Relaxed structures: Ge

In pure Ge, a fraction x of the Ge atoms was replaced by Sn. Every composition used one cell of 8 atoms, and the atoms and the lattice relaxed.

Sn3Ge5 (P-43m), relaxed in PBE:
{"group": "P-43m", "cell": {"a": 6.106}, "sites": [["Ge", "1b", 0.5, 0.5, 0.5], ["Ge", "4e", 0.259, 0.259, 0.741], ["Sn", "3d", 0, 0, 0.5]]}
